Relaxed structures: Sc2Ge2O7

In Sc2Ge2O7, one Sc atom in 6 was replaced by Ti, Cd or Hf. All runs used one cell of 33 atoms, in which the atoms and the lattice relaxed.

Ti substituting for Sc in Sc2Ge2O7 (C2/m), 1 in 6, spin-polarized, relaxed in r2SCAN (doubtful: the cell's symmetry or starting geometry may have kept it from a lower structure):
{"group": "C2", "cell": {"a": 13.165, "b": 8.477, "c": 7.314, "beta": 92.42}, "sites": [["Ge", "4c", 0.0785, 0.33, 0.2943], ["Ge", "4c", 0.1037, 0.8442, 0.377], ["Ge", "4c", 0.2137, 0.8403, 0.948], ["O", "2b", 0, 0.9013, 0.5], ["O", "4c", 0.0053, 0.4849, 0.7716], ["O", "4c", 0.04, 0.1549, 0.2018], ["O", "4c", 0.0611, 0.8256, 0.149], ["O", "4c", 0.111, 0.3063, 0.5294], ["O", "4c", 0.1404, 0.0073, 0.8872], ["O", "4c", 0.153, 0.6627, 0.8891], ["O", "4c", 0.1601, 0.6663, 0.4524], ["O", "4c", 0.1924, 0.9926, 0.43], ["O", "4c", 0.1962, 0.4004, 0.2138], ["O", "4c", 0.2234, 0.3236, 0.8377], ["Sc", "2a", 0, 0.6344, 0], ["Sc", "4c", 0.1587, 0.507, 0.6755], ["Sc", "4c", 0.1968, 0.1232, 0.6662], ["Ti", "2a", 0, 0.026, 0]]}

Ti substituting for Sc in Sc2Ge2O7 (C2/m), 1 in 6, spin-polarized, relaxed in PBEsol:
{"group": "C2", "cell": {"a": 13.173, "b": 8.45, "c": 7.291, "beta": 91.91}, "sites": [["Ge", "4c", 0.0822, 0.3321, 0.2938], ["Ge", "4c", 0.1042, 0.8453, 0.3766], ["Ge", "4c", 0.2086, 0.8396, 0.9522], ["O", "2b", 0, 0.9091, 0.5], ["O", "4c", 0.0038, 0.4857, 0.7716], ["O", "4c", 0.0471, 0.1569, 0.1901], ["O", "4c", 0.0643, 0.8291, 0.1427], ["O", "4c", 0.1111, 0.3026, 0.5307], ["O", "4c", 0.1342, 0.0061, 0.8799], ["O", "4c", 0.1513, 0.6578, 0.8903], ["O", "4c", 0.158, 0.6639, 0.4529], ["O", "4c", 0.194, 0.9947, 0.4273], ["O", "4c", 0.2011, 0.4052, 0.2149], ["O", "4c", 0.2233, 0.3212, 0.8364], ["Sc", "2a", 0, 0.6329, 0], ["Sc", "4c", 0.1575, 0.5041, 0.6763], ["Sc", "4c", 0.1994, 0.1206, 0.6657], ["Ti", "2a", 0, 0.0278, 0]]}

Ti substituting for Sc in Sc2Ge2O7 (C2/m), 1 in 6, spin-polarized, relaxed in r2SCAN+D3(BJ)-ATM (doubtful: the cell's symmetry or starting geometry may have kept it from a lower structure):
{"group": "C2", "cell": {"a": 13.126, "b": 8.455, "c": 7.307, "beta": 92.35}, "sites": [["Ge", "4c", 0.0783, 0.3297, 0.295], ["Ge", "4c", 0.1037, 0.8445, 0.3766], ["Ge", "4c", 0.2139, 0.8401, 0.9485], ["O", "2b", 0, 0.9027, 0.5], ["O", "4c", 0.0051, 0.4854, 0.7712], ["O", "4c", 0.0391, 0.1545, 0.2027], ["O", "4c", 0.061, 0.8256, 0.1488], ["O", "4c", 0.1105, 0.3061, 0.5301], ["O", "4c", 0.1407, 0.0077, 0.8883], ["O", "4c", 0.1532, 0.6621, 0.89], ["O", "4c", 0.16, 0.6663, 0.4522], ["O", "4c", 0.1925, 0.9934, 0.4293], ["O", "4c", 0.1964, 0.3997, 0.2147], ["O", "4c", 0.2229, 0.3235, 0.8375], ["Sc", "2a", 0, 0.6339, 0], ["Sc", "4c", 0.1585, 0.5074, 0.6754], ["Sc", "4c", 0.1964, 0.1229, 0.6664], ["Ti", "2a", 0, 0.0258, 0]]}

Cd substituting for Sc in Sc2Ge2O7 (C2/m), 1 in 6, spin-polarized, relaxed in r2SCAN:
{"group": "C2", "cell": {"a": 13.024, "b": 8.752, "c": 7.317, "beta": 91.63}, "sites": [["Cd", "2a", 0, 0.0389, 0], ["Ge", "4c", 0.0544, 0.3284, 0.2866], ["Ge", "4c", 0.1101, 0.8451, 0.3773], ["Ge", "4c", 0.2324, 0.8256, 0.953], ["O", "2b", 0, 0.8728, 0.5], ["O", "4c", 0.0086, 0.498, 0.7778], ["O", "4c", 0.0248, 0.1684, 0.7484], ["O", "4c", 0.0635, 0.8337, 0.15], ["O", "4c", 0.113, 0.341, 0.5046], ["O", "4c", 0.1475, 0.2768, 0.1323], ["O", "4c", 0.1533, 0.6689, 0.8943], ["O", "4c", 0.1715, 0.6777, 0.4528], ["O", "4c", 0.1826, 0.0088, 0.4286], ["O", "4c", 0.183, 0.9925, 0.8621], ["O", "4c", 0.2299, 0.3353, 0.8138], ["Sc", "2a", 0, 0.6476, 0], ["Sc", "4c", 0.1647, 0.5255, 0.6701], ["Sc", "4c", 0.1751, 0.1447, 0.6581]]}

Cd substituting for Sc in Sc2Ge2O7 (C2/m), 1 in 6, spin-polarized, relaxed in PBEsol:
{"group": "C2", "cell": {"a": 12.995, "b": 8.764, "c": 7.294, "beta": 91.08}, "sites": [["Cd", "2a", 0, 0.038, 0], ["Ge", "4c", 0.0539, 0.3289, 0.287], ["Ge", "4c", 0.1113, 0.8446, 0.3759], ["Ge", "4c", 0.2299, 0.8262, 0.9548], ["O", "2b", 0, 0.876, 0.5], ["O", "4c", 0.0089, 0.4996, 0.7775], ["O", "4c", 0.0248, 0.1679, 0.7502], ["O", "4c", 0.0649, 0.8332, 0.1467], ["O", "4c", 0.112, 0.3403, 0.5072], ["O", "4c", 0.1484, 0.2781, 0.1308], ["O", "4c", 0.1526, 0.6671, 0.8936], ["O", "4c", 0.1717, 0.6759, 0.4533], ["O", "4c", 0.1812, 0.994, 0.8631], ["O", "4c", 0.1833, 0.0094, 0.4295], ["O", "4c", 0.2311, 0.3348, 0.8105], ["Sc", "2a", 0, 0.6469, 0], ["Sc", "4c", 0.1644, 0.5252, 0.6696], ["Sc", "4c", 0.1746, 0.1444, 0.6582]]}

Cd substituting for Sc in Sc2Ge2O7 (C2/m), 1 in 6, spin-polarized, relaxed in r2SCAN+D3(BJ)-ATM:
{"group": "C2", "cell": {"a": 12.991, "b": 8.728, "c": 7.309, "beta": 91.61}, "sites": [["Cd", "2a", 0, 0.0394, 0], ["Ge", "4c", 0.0545, 0.328, 0.2865], ["Ge", "4c", 0.11, 0.8457, 0.3768], ["Ge", "4c", 0.2326, 0.8253, 0.9535], ["O", "2b", 0, 0.8743, 0.5], ["O", "4c", 0.0084, 0.4981, 0.7773], ["O", "4c", 0.0248, 0.1677, 0.7477], ["O", "4c", 0.0634, 0.8341, 0.1494], ["O", "4c", 0.1134, 0.3409, 0.5043], ["O", "4c", 0.1469, 0.2759, 0.1306], ["O", "4c", 0.1533, 0.6684, 0.8949], ["O", "4c", 0.1711, 0.6777, 0.4527], ["O", "4c", 0.1825, 0.0098, 0.4275], ["O", "4c", 0.1835, 0.9924, 0.8618], ["O", "4c", 0.2301, 0.3353, 0.8132], ["Sc", "2a", 0, 0.6472, 0], ["Sc", "4c", 0.1645, 0.5257, 0.67], ["Sc", "4c", 0.1753, 0.1446, 0.6577]]}

Hf substituting for Sc in Sc2Ge2O7 (C2/m), 1 in 6, relaxed in r2SCAN:
{"group": "C2", "cell": {"a": 13.027, "b": 8.689, "c": 7.352, "beta": 90.7}, "sites": [["Ge", "4c", 0.0571, 0.3335, 0.2974], ["Ge", "4c", 0.1107, 0.8352, 0.3773], ["Ge", "4c", 0.2237, 0.8304, 0.9558], ["Hf", "2a", 0, 0.0187, 0], ["O", "2b", 0, 0.8665, 0.5], ["O", "4c", 0.0052, 0.1654, 0.7827], ["O", "4c", 0.0101, 0.4986, 0.772], ["O", "4c", 0.0592, 0.8326, 0.1518], ["O", "4c", 0.1018, 0.3256, 0.525], ["O", "4c", 0.1517, 0.9984, 0.8992], ["O", "4c", 0.1556, 0.6637, 0.8953], ["O", "4c", 0.174, 0.6658, 0.4423], ["O", "4c", 0.1757, 0.3516, 0.1928], ["O", "4c", 0.1822, 0.0003, 0.4339], ["O", "4c", 0.2245, 0.328, 0.8227], ["Sc", "2a", 0, 0.6387, 0], ["Sc", "4c", 0.1653, 0.519, 0.6698], ["Sc", "4c", 0.1709, 0.1399, 0.6643]]}

Hf substituting for Sc in Sc2Ge2O7 (C2/m), 1 in 6, relaxed in PBEsol:
{"group": "C2", "cell": {"a": 12.987, "b": 8.725, "c": 7.324, "beta": 90.46}, "sites": [["Ge", "4c", 0.0515, 0.6664, 0.6977], ["Ge", "4c", 0.1129, 0.1647, 0.6252], ["Ge", "4c", 0.2245, 0.17, 0.0439], ["Hf", "2a", 0, 0.9813, 0], ["O", "2b", 0, 0.1362, 0.5], ["O", "4c", 0.0082, 0.8376, 0.2177], ["O", "4c", 0.0096, 0.4965, 0.2255], ["O", "4c", 0.0604, 0.1661, 0.8526], ["O", "4c", 0.098, 0.6719, 0.4657], ["O", "4c", 0.1537, 0.9994, 0.1028], ["O", "4c", 0.1556, 0.3384, 0.103], ["O", "4c", 0.1747, 0.6603, 0.7992], ["O", "4c", 0.175, 0.3358, 0.5578], ["O", "4c", 0.182, 0.9972, 0.5634], ["O", "4c", 0.2255, 0.6702, 0.1822], ["Sc", "2a", 0, 0.3594, 0], ["Sc", "4c", 0.1657, 0.4776, 0.329], ["Sc", "4c", 0.1701, 0.8594, 0.3346]]}

Hf substituting for Sc in Sc2Ge2O7 (C2/m), 1 in 6, relaxed in r2SCAN+D3(BJ)-ATM:
{"group": "C2", "cell": {"a": 12.995, "b": 8.665, "c": 7.347, "beta": 90.66}, "sites": [["Ge", "4c", 0.057, 0.3335, 0.2983], ["Ge", "4c", 0.1107, 0.8351, 0.3768], ["Ge", "4c", 0.224, 0.8303, 0.9559], ["Hf", "2a", 0, 0.019, 0], ["O", "2b", 0, 0.8671, 0.5], ["O", "4c", 0.0052, 0.1651, 0.7823], ["O", "4c", 0.0098, 0.4992, 0.7717], ["O", "4c", 0.0592, 0.8324, 0.1518], ["O", "4c", 0.1015, 0.3256, 0.5259], ["O", "4c", 0.152, 0.9987, 0.8998], ["O", "4c", 0.1558, 0.6633, 0.896], ["O", "4c", 0.1739, 0.6655, 0.442], ["O", "4c", 0.1761, 0.3512, 0.1947], ["O", "4c", 0.1821, 0.0008, 0.4332], ["O", "4c", 0.2241, 0.328, 0.8229], ["Sc", "2a", 0, 0.6385, 0], ["Sc", "4c", 0.1652, 0.5194, 0.67], ["Sc", "4c", 0.1708, 0.1394, 0.6644]]}
